Relaxed structures: BaAg2VS4

In BaAg2VS4, a fraction x of the Ag atoms was replaced by Cu. Every composition used one cell of 8 atoms with 2 of these sites, and the atoms and the lattice relaxed.

BaAg2VS4 (I222), spin-polarized, relaxed in HSE12:
{"group": "I222", "cell": {"a": 6.605, "b": 7.127, "c": 8.146}, "sites": [["Ag", "4i", 0, 0, 0.3105], ["Ba", "2b", 0, 0.5, 0.5], ["S", "8k", 0.1845, 0.3157, 0.8409], ["V", "2d", 0, 0.5, 0]]}

BaAg2VS4 (I222), spin-polarized, relaxed in HSE06:
{"group": "I222", "cell": {"a": 6.597, "b": 7.138, "c": 8.155}, "sites": [["Ag", "4i", 0, 0, 0.3123], ["Ba", "2b", 0, 0.5, 0.5], ["S", "8k", 0.1847, 0.3157, 0.8406], ["V", "2d", 0, 0.5, 0]]}

BaCuAgVS4 (C2), spin-polarized, unstable to distortion according to a learned potential, relaxed in PBEsol:
{"group": "C2", "cell": {"a": 9.299, "b": 7.977, "c": 6.189, "beta": 131.63}, "sites": [["Ag", "2a", 0, 0.6542, 0], ["Ba", "2b", 0, 0.005, 0.5], ["Cu", "2a", 0, 0.3037, 0], ["S", "4c", 0.1759, 0.3424, 0.4689], ["S", "4c", 0.2025, 0.6719, 0.881], ["V", "2b", 0, 0.5084, 0.5]]}

BaCuAgVS4 (C2), spin-polarized, unstable to distortion according to a learned potential, relaxed in HSE12:
{"group": "C2", "cell": {"a": 9.514, "b": 8.157, "c": 6.341, "beta": 130.68}, "sites": [["Ag", "2a", 0, 0.3298, 0], ["Ba", "2b", 0, 0.9998, 0.5], ["Cu", "2a", 0, 0.6818, 0], ["S", "4c", 0.1675, 0.6593, 0.8723], ["S", "4c", 0.1879, 0.3358, 0.5054], ["V", "2b", 0, 0.4985, 0.5]]}

BaCuAgVS4 (C2), spin-polarized, unstable to distortion according to a learned potential, relaxed in HSE06:
{"group": "C2", "cell": {"a": 9.526, "b": 8.162, "c": 6.334, "beta": 130.59}, "sites": [["Ag", "2a", 0, 0.3321, 0], ["Ba", "2b", 0, 0.9997, 0.5], ["Cu", "2a", 0, 0.6805, 0], ["S", "4c", 0.1672, 0.6594, 0.8725], ["S", "4c", 0.1879, 0.3353, 0.5051], ["V", "2b", 0, 0.4982, 0.5]]}

BaCu2VS4 (I222), spin-polarized, unstable to distortion according to a learned potential, relaxed in PBEsol:
{"group": "I222", "cell": {"a": 5.9, "b": 7.216, "c": 8.005}, "sites": [["Ba", "2b", 0, 0.5, 0.5], ["Cu", "4i", 0, 0, 0.3436], ["S", "8k", 0.2049, 0.3217, 0.8326], ["V", "2d", 0, 0.5, 0]]}

BaCu2VS4 (I222), spin-polarized, unstable to distortion according to a learned potential, relaxed in HSE06:
{"group": "I222", "cell": {"a": 6.101, "b": 7.412, "c": 8.158}, "sites": [["Ba", "2b", 0, 0.5, 0.5], ["Cu", "4i", 0, 0, 0.3392], ["S", "8k", 0.2057, 0.3306, 0.8364], ["V", "2d", 0, 0.5, 0]]}
